Computed properties of Si6GeCSn4 (Pmn21)

This crystal was derived from Si3GeSn2 (I-4m2; itself made from Si by substitution) by making a 2 + 2 superlattice of Ge and C (100) planes ({110} on the underlying cubic axes).

PBEsol: plane-wave DFT (VASP), gave the structure
PET-OMAD-S: machine-learned potential, relaxed for itself

Computing times, on virtual CPUs of a shared server
Method | k-points | One run
PBEsol (VASP) | 8×4×2 | 2.9 min on 16 CPUs
PET-OMAD-S | n/a | under 1 s on 1 CPU
One run is the wall time to compute the 24-atom cell from scratch, at fixed geometry with those k-points, plus any analysis of its bands, orbitals and charges, which differs between methods.

A machine-learned potential finds that this structure, once disturbed, distorts and gains at least 24 meV per atom. The density of states is a broadened average over interpolated bands, and can be 20% or more from the value at the Fermi level itself. The formation energy's elemental references include diamond-cubic C.

Property | PBEsol | PET-OMAD-S
Formation energy (eV/atom) | 0.326 | 0.297
Volume per atom (Å³) | 22.48 | 22.39
Bulk modulus (GPa) | n/a | 69
Density of states within 0.4 eV of E_F (states/eV per atom) | 0.21 | n/a

It has no band gap in PBEsol, and the states at the Fermi level are mainly Si p and Sn p.

At 0 K, PET-OMAD-S finds it unstable, with imaginary vibration in a supercell of 48 atoms (down to 73i cm⁻¹). In PBEsol it is unstable against its elements.

The crystal is orthorhombic, Pmn21 (No. 31), with a = 4.010 Å, b = 7.938 Å, c = 16.946 Å. Its sites are Si 2a (0, 0.388, 0.2593), 2a (0, 0.866, 0.2405), 2a (0, 0.423, 0.5591), 2a (0, 0.835, 0.5678), 2a (0, 0.366, 0.9509), 2a (0, 0.887, 0.9221); C 2a (0, 0.636, 0.5011); Ge 2a (0, 0.121, 0.5005); Sn 2a (0, 0.609, 0.8501), 2a (0, 0.147, 0.8350), 2a (0, 0.608, 0.1511), 2a (0, 0.143, 0.1624).